Relaxed structures: LaIrIn2

Films of LaIrIn2 with (001) faces were cut to different thicknesses. Each has the bulk's composition, and bare surfaces. The in-plane lattice was held at the bulk's, and all atoms relaxed.

The (001) surface of LaIrIn2 (Cmcm), 4.1 Å film, relaxed in r2SCAN:
4
Lattice="5.6005 -0.0031 0 -1.754 4.0737 0 0 0 16.2497" pbc="T T F"
In 0.549 2.651 6.548
Ir 1.919 0.826 8.125
La 3.289 3.83 8.125
In 0.549 2.651 9.701

The (001) surface of LaIrIn2 (Cmcm), 4.1 Å film, relaxed in PBEsol:
4
Lattice="5.5369 0 0 -1.7319 4.0223 0 0 0 16.2497" pbc="T T F"
In 0.536 2.615 6.541
Ir 1.932 0.832 8.125
La 3.235 3.777 8.125
In 0.536 2.615 9.709

The (001) surface of LaIrIn2 (Cmcm), 8.1 Å film, relaxed in r2SCAN:
8
Lattice="5.6005 -0.0031 0 -1.754 4.0737 0 0 0 20.3217" pbc="T T F"
In 0.519 2.638 6.637
Ir 2.059 0.887 8.103
La 3.251 3.814 8.07
In 0.527 2.641 9.785
In 3.32 1.429 10.537
Ir 1.787 3.184 12.219
La 0.595 0.256 12.252
In 3.327 1.433 13.685

The (001) surface of LaIrIn2 (Cmcm), 8.1 Å film, relaxed in PBEsol:
8
Lattice="5.5369 0 0 -1.7319 4.0223 0 0 0 20.3217" pbc="T T F"
In 0.497 2.598 6.642
Ir 2.056 0.885 8.107
La 3.201 3.762 8.106
In 0.501 2.6 9.78
In 3.304 1.422 10.542
La 0.604 0.26 12.216
Ir 1.749 3.137 12.215
In 3.308 1.424 13.68

The (001) surface of LaIrIn2 (Cmcm), 12.2 Å film, relaxed in r2SCAN:
12
Lattice="5.6005 -0.0031 0 -1.754 4.0737 0 0 0 24.3938" pbc="T T F"
In 0.535 2.645 6.608
Ir 2.062 0.888 8.071
La 3.245 3.812 8.093
In 0.528 2.642 9.765
In 3.298 1.42 10.568
La 0.576 0.248 12.197
Ir 1.78 3.181 12.197
In 3.298 1.42 13.826
In 0.528 2.642 14.628
Ir 2.062 0.888 16.323
La 3.245 3.812 16.3
In 0.535 2.645 17.786

The (001) surface of LaIrIn2 (Cmcm), 12.2 Å film, relaxed in PBEsol:
12
Lattice="5.5369 0 0 -1.7319 4.0223 0 0 0 24.3938" pbc="T T F"
In 0.51 2.604 6.632
Ir 2.059 0.887 8.094
La 3.2 3.762 8.139
In 0.504 2.601 9.777
In 3.285 1.415 10.581
La 0.586 0.252 12.197
Ir 1.753 3.139 12.197
In 3.285 1.415 13.813
In 0.504 2.601 14.617
Ir 2.059 0.887 16.3
La 3.2 3.762 16.255
In 0.51 2.604 17.762

The (001) surface of LaIrIn2 (Cmcm), 16.3 Å film, relaxed in r2SCAN:
16
Lattice="5.6005 -0.0031 0 -1.754 4.0737 0 0 0 28.4658" pbc="T T F"
In 0.541 2.648 6.593
Ir 2.079 0.895 8.057
La 3.249 3.813 8.084
In 0.537 2.646 9.751
In 3.308 1.424 10.556
La 0.598 0.257 12.221
Ir 1.814 3.196 12.176
In 3.304 1.422 13.817
In 0.543 2.648 14.649
La 3.249 3.813 16.245
Ir 2.032 0.875 16.29
In 0.538 2.646 17.91
In 3.309 1.425 18.714
La 0.598 0.257 20.382
Ir 1.767 3.175 20.408
In 3.305 1.423 21.873

The (001) surface of LaIrIn2 (Cmcm), 16.3 Å film, relaxed in PBEsol:
16
Lattice="5.5369 0 0 -1.7319 4.0223 0 0 0 28.4658" pbc="T T F"
In 0.508 2.603 6.639
Ir 2.064 0.889 8.101
La 3.197 3.761 8.149
In 0.509 2.603 9.784
In 3.291 1.417 10.586
La 0.605 0.26 12.236
Ir 1.789 3.154 12.193
In 3.289 1.416 13.821
In 0.516 2.606 14.645
La 3.2 3.762 16.23
Ir 2.016 0.868 16.273
In 0.514 2.605 17.88
In 3.296 1.419 18.682
La 0.608 0.262 20.316
Ir 1.741 3.134 20.365
In 3.297 1.42 21.827
